Computed properties of Ba4PdPt3Te4 (C2)

This crystal was built from BaPdTe (I41md) by replacing 75% of the Pd by Pt in an ordered pattern.

Structure relaxed by PBEsol in a DFT program. Relaxed separately: the machine-learned potential SevenNet-l3i5, r2SCAN and the hybrid HISS.

Computing times, on virtual CPUs of a shared AMD EPYC server
Method | k-points | One run
PBEsol | 5×5×5 | 2 min on 1 CPU
r2SCAN | 5×5×5 | 83 s on 2 CPUs
HISS | 5×5×5 | 2.1 min on 8 CPUs
HSE06 | 5×5×5 | 2.1 min on 8 CPUs
SevenNet-l3i5 | n/a | under 1 s on 1 CPU
One run is the wall time to compute the 12-atom cell from scratch, at fixed geometry with those k-points, plus any analysis of its bands, orbitals and charges, which differs between methods.

HISS is a doubly range-separated hybrid on PBE, with exact exchange only at middle range. The density of states is a broadened average over interpolated bands, and can be 20% or more from the value at the Fermi level itself.

data_Ba4PdPt3Te4
_symmetry_space_group_name_H-M 'C2'
_symmetry_Int_Tables_number 5
_cell_length_a 6.503
_cell_length_b 15.974
_cell_length_c 6.504
_cell_angle_alpha 90
_cell_angle_beta 90.04
_cell_angle_gamma 90
loop_
_atom_site_label
_atom_site_fract_x
_atom_site_fract_y
_atom_site_fract_z
Pt1 0 0.583 0
Pd1 0 0.0836 0.5
Pt2 0.2502 0.3334 0.2491
Te1 0 0.916 0.5
Te2 0 0.4156 0
Te3 0.2496 0.1656 0.25
Ba1 0 0.9992 0
Ba2 0 0.499 0.5
Ba3 0.2479 0.7505 0.2492

Property | Method and value
Formation energy (eV/atom) | PBEsol gives −1.134, SevenNet-l3i5 gives −1.182, r2SCAN gives −1.301
Volume per atom (Å³) | PBEsol gives 28.15, SevenNet-l3i5 gives 30.16, r2SCAN gives 29.28, HISS gives 28.98
Bulk modulus (GPa) | SevenNet-l3i5 gives 62, r2SCAN gives 63
Density of states within 0.4 eV of E_F (states/eV per atom) | PBEsol gives 0.18
Shear modulus (GPa) | SevenNet-l3i5 gives 20, r2SCAN gives 25
Debye temperature from elasticity (K) | SevenNet-l3i5 gives 171, r2SCAN gives 188

It has no band gap in PBEsol.

At 0 K, PBEsol finds no imaginary vibration at the zone centre.